Computed properties of WCr8 (I4/mmm)

The starting structure is a calculated one from the Alexandria database (agm005548404).

Method
r2SCAN: meta-GGA DFT (VASP), gave the structure
PBEsol: plane-wave DFT (VASP), relaxed for itself
PET-OMat-S: machine-learned potential, relaxed for itself

Computing times, on virtual CPUs of a shared AMD EPYC server
Method | k-points | One run
r2SCAN (VASP) | 11×11×11 | 2.1 min on 6 CPUs
PBEsol (VASP) | 11×11×11 | 89 s on 6 CPUs
TASK (VASP) | 11×11×11 | 3.6 min on 2 CPUs
r2SCAN+rVV10 (VASP) | 11×11×11 | 9.1 min on 1 CPU
PET-OMat-S | n/a | under 1 s on 1 CPU
One run is the wall time to compute the 9-atom cell from scratch, at fixed geometry with those k-points, plus any analysis of its bands, orbitals and charges, which differs between methods.

The properties listed below are for a state with no moment on Cr. The density of states is a broadened average over interpolated bands, and can be 20% or more from the value at the Fermi level itself. A review of the runs doubts the formation energy from r2SCAN (VASP) and r2SCAN+rVV10 (VASP), as a missing or small moment may come from starting with too little spin, or none.

Properties
Property | Method and value
Formation energy (eV/atom) | r2SCAN gives 0.289, PBEsol gives 0.043, PET-OMat-S gives 0.040
Volume per atom (Å³) | r2SCAN gives 11.82, PBEsol gives 11.70, PET-OMat-S gives 12.15
Bulk modulus (GPa) | PET-OMat-S gives 217
Density of states at E_F (states/eV per atom) | r2SCAN gives 0.58, PBEsol gives 0.66

It has no band gap in r2SCAN, and the states at the Fermi level are mainly Cr d.

Stability
At 0 K, PET-OMat-S finds no imaginary vibration in a supercell of 18 atoms. In r2SCAN it is unstable against its elements.

Structure
The crystal is tetragonal (I4/mmm). Its primitive cell in POSCAR format:
WCr8
1.0
0 0 -2.8728
4.302 -4.302 -1.4364
-4.302 -4.302 1.4364
Cr W
8 1
Direct
0.6721 0 0.3442
0.3279 0 0.6558
0.3279 0.3442 0
0.6721 0.6558 0
0.6627 0.3373 0.6627
0.3373 0.6627 0.3373
0 0.6627 0.6627
0 0.3373 0.3373
0 0 0